Crystal record: Pb2Mg2S3Se (Pmm2)

This crystal was modelled from Cd2Zn2S3Se (Pmm2; itself made from CdZnS2 by substitution) by replacing Zn by Mg, then replacing Cd by Pb.

Method
Structure relaxed by HSE06 in our DFT code. Also run on that structure: G0W0@r2SCAN (VASP). Relaxed separately: r2SCAN (our DFT code).

Computing times, on virtual CPUs of a shared AMD EPYC server
Method | k-points | One run
HSE06 (our DFT code) | 6×6×2 | 2.1 min on 2 CPUs
r2SCAN (our DFT code) | 6×6×2 | 70 s on 1 CPU
r2SCAN+SOC (our DFT code) | 6×6×2 | 95 s on 2 CPUs
TM (VASP) | 6×6×2 | not given
HISS+SOC (our DFT code) | 5×5×2 | 4.3 min on 6 CPUs
G0W0@r2SCAN (VASP) | 4×4×1 | not given
evGW0@r2SCAN (VASP) | 4×4×1 | not given
One run is the wall time to compute the 8-atom cell from scratch, at fixed geometry with those k-points, plus any analysis of its bands, orbitals and charges, which differs between methods. Semilocal runs correct the energies, forces and stresses of HISS+SOC (our DFT code) for a coarse k-mesh, and a single run's time leaves them out.

A machine-learned potential finds that this structure, once disturbed, distorts and gains at least 90 meV per atom. The G0W0@r2SCAN gap is rough, as its basis and k-mesh aren't fully converged. Spin-orbit coupling is left out of the properties listed below, though the crystal holds Pb. The formation energy's elemental references include the S8 molecule.

Structure
The crystal is orthorhombic (Pmm2). Its primitive cell in POSCAR format:
Pb2Mg2S3Se
1.0
4.3717 0 0
0 4.2532 0
0 0 12.7558
S Mg Se Pb
3 2 1 2
Direct
0.5 0 0.1492
0 0.5 0.3466
0 0.5 0.8593
0 0 0.2467
0 0 0.7583
0.5 0 0.6476
0.5 0.5 0.0028
0.5 0.5 0.4896

Stability
At 0 K, HSE06 finds it unstable, with imaginary vibration at the zone centre (down to 55i cm⁻¹).

Properties
Property | Method and value
Band gap (eV) | HSE06 gives 1.44, G0W0@r2SCAN gives 1.72, r2SCAN gives 1.09
Formation energy (eV/atom) | HSE06 gives −0.885, r2SCAN gives −0.971
Volume per atom (Å³) | HSE06 gives 29.65, r2SCAN gives 29.53
Harmonic-mean electron mass (m_e) | r2SCAN gives 0.471
Harmonic-mean hole mass (m_e) | r2SCAN gives 0.55
Highest TO phonon at Γ (cm⁻¹) | HSE06 gives 338, r2SCAN gives 339

In HSE06 the gap is direct. The self-consistent evGW0@r2SCAN in the program VASP gives a band gap of 1.74 eV.